Relaxed structures: SnO2

Biaxial strain was applied to SnO2 in the (100) plane. Positive strain is tensile. The atoms and the rest of the lattice relaxed, so that the only stress is the imposed one.

SnO2 (P42/mnm), relaxed in WC (GPAW):
{"group": "P4_2/mnm", "cell": {"a": 4.762, "c": 3.207}, "sites": [["O", "4f", 0.1938, 0.8062, 0.5], ["Sn", "2a", 0, 0, 0]]}

SnO2 (P42/mnm), relaxed in vdW-DF-C09 (SIESTA):
{"group": "P4_2/mnm", "cell": {"a": 4.811, "c": 3.275}, "sites": [["O", "4f", 0.1929, 0.8071, 0.5], ["Sn", "2a", 0, 0, 0]]}

SnO2 (P42/mnm), -0.75% biaxial strain in the (100) plane, relaxed in r2SCAN (VASP):
{"group": "Pnnm", "cell": {"a": 4.73, "b": 4.812, "c": 3.184}, "sites": [["O", "4g", 0.1972, 0.8082, 0.5], ["Sn", "2a", 0, 0, 0]]}

SnO2 (P42/mnm), -0.75% biaxial strain in the (100) plane, relaxed in WC (GPAW):
{"group": "Pnnm", "cell": {"a": 4.726, "b": 4.809, "c": 3.183}, "sites": [["O", "4g", 0.1971, 0.8088, 0.5], ["Sn", "2a", 0, 0, 0]]}

SnO2 (P42/mnm), -0.75% biaxial strain in the (100) plane, relaxed in vdW-DF-C09 (SIESTA):
{"group": "Pnnm", "cell": {"a": 4.775, "b": 4.863, "c": 3.251}, "sites": [["O", "4g", 0.2066, 0.8199, 0.5], ["Sn", "2a", 0, 0, 0]]}

SnO2 (P42/mnm), +0.75% biaxial strain in the (100) plane, relaxed in r2SCAN (VASP):
{"group": "Pnnm", "cell": {"a": 4.721, "b": 4.802, "c": 3.232}, "sites": [["O", "4g", 0.1958, 0.8081, 0.5], ["Sn", "2a", 0, 0, 0]]}

SnO2 (P42/mnm), +0.75% biaxial strain in the (100) plane, relaxed in PBEsol (VASP):
{"group": "Pnnm", "cell": {"a": 4.726, "b": 4.809, "c": 3.241}, "sites": [["O", "4g", 0.1956, 0.8087, 0.5], ["Sn", "2a", 0, 0, 0]]}

SnO2 (P42/mnm), +0.75% biaxial strain in the (100) plane, relaxed in WC (GPAW):
{"group": "Pnnm", "cell": {"a": 4.715, "b": 4.798, "c": 3.231}, "sites": [["O", "4g", 0.1957, 0.8087, 0.5], ["Sn", "2a", 0, 0, 0]]}

SnO2 (P42/mnm), +0.75% biaxial strain in the (100) plane, relaxed in vdW-DF-C09 (SIESTA):
{"group": "Pnnm", "cell": {"a": 4.756, "b": 4.847, "c": 3.3}, "sites": [["O", "4g", 0.2008, 0.8153, 0.5], ["Sn", "2a", 0, 0, 0]]}

SnO2 (P42/mnm), +1.5% biaxial strain in the (100) plane, relaxed in r2SCAN (VASP):
{"group": "Pnnm", "cell": {"a": 4.675, "b": 4.838, "c": 3.256}, "sites": [["O", "4g", 0.1971, 0.8098, 0.5], ["Sn", "2a", 0, 0, 0]]}

SnO2 (P42/mnm), +1.5% biaxial strain in the (100) plane, relaxed in WC (GPAW):
{"group": "Pnnm", "cell": {"a": 4.669, "b": 4.834, "c": 3.255}, "sites": [["O", "4g", 0.197, 0.8104, 0.5], ["Sn", "2a", 0, 0, 0]]}

SnO2 (P42/mnm), +1.5% biaxial strain in the (100) plane, relaxed in vdW-DF-C09 (SIESTA):
{"group": "Pnnm", "cell": {"a": 4.703, "b": 4.883, "c": 3.325}, "sites": [["O", "4g", 0.2036, 0.8183, 0.5], ["Sn", "2a", 0, 0, 0]]}

SnO2 (P42/mnm), +1.5% biaxial strain in the (100) plane, other dimensions held, relaxed in r2SCAN (VASP):
{"group": "Pnnm", "cell": {"a": 4.766, "b": 4.838, "c": 3.256}, "sites": [["O", "4g", 0.1944, 0.8077, 0.5], ["Sn", "2a", 0, 0, 0]]}

SnO2 (P42/mnm), +1.5% biaxial strain in the (100) plane, other dimensions held, relaxed in PBEsol (VASP):
{"group": "Pnnm", "cell": {"a": 4.773, "b": 4.845, "c": 3.265}, "sites": [["O", "4g", 0.1944, 0.8085, 0.5], ["Sn", "2a", 0, 0, 0]]}

SnO2 (P42/mnm), +1.5% biaxial strain in the (100) plane, other dimensions held, relaxed in WC (GPAW):
{"group": "Pnnm", "cell": {"a": 4.762, "b": 4.834, "c": 3.255}, "sites": [["O", "4g", 0.1942, 0.8083, 0.5], ["Sn", "2a", 0, 0, 0]]}

SnO2 (P42/mnm), +1.5% biaxial strain in the (100) plane, other dimensions held, relaxed in vdW-DF-C09 (SIESTA):
{"group": "Pnnm", "cell": {"a": 4.811, "b": 4.883, "c": 3.325}, "sites": [["O", "4g", 0.1954, 0.811, 0.5], ["Sn", "2a", 0, 0, 0]]}
